Ru4GeSn (P-6m2)

This crystal was modelled from Ni4GeSi (P-6m2; itself made from Ni2Si by substitution) by replacing Ni by Co, then replacing Co by Pt, then replacing Si by Sn, then replacing Pt by Ru.

We optimised the atoms and lattice with plane-wave PBEsol in GPAW, keeping the symmetry. For comparison we relaxed it with the machine-learned potential MACE-MPA-0.

Computing times, on virtual CPUs of a shared server
Method | k-points | One run
PBEsol (GPAW) | 10×10×7 | 2.4 min on 8 CPUs
MACE-MPA-0 | n/a | under 1 s on 1 CPU
One run is the wall time to compute the 6-atom cell from scratch, at fixed geometry with those k-points, plus any analysis of its bands, orbitals and charges, which differs between methods.

A machine-learned potential finds that this structure, once disturbed, distorts and gains at least 132 meV per atom. The density of states is a broadened average over interpolated bands, and can be 20% or more from the value at the Fermi level itself. The spins were started parallel, and another order may lie lower.

The crystal is hexagonal (P-6m2). Its primitive cell in POSCAR format:
Ru4GeSn
1.0
4.3978 0 0
-2.1989 3.8086 0
0 0 5.2621
Sn Ru Ge
1 4 1
Direct
0.3333 0.6667 0.5
0.3333 0.6667 0
0.6667 0.3333 0.5
0 0 0.2409
0 0 0.7591
0.6667 0.3333 0

Property | PBEsol | MACE-MPA-0
Formation energy (eV/atom) | 0.190 | 0.178
Spin moment per atom (μB) | 0.20 | n/a
Volume per atom (Å³) | 14.69 | 15.05
Density of states at E_F (states/eV per atom) | 1.43 | n/a

It has no band gap in PBEsol, and the states at the Fermi level are mainly Ru d.

At 0 K, MACE-MPA-0 finds it unstable, with imaginary vibration at the zone centre (down to 98i cm⁻¹). In PBEsol it is unstable against its elements.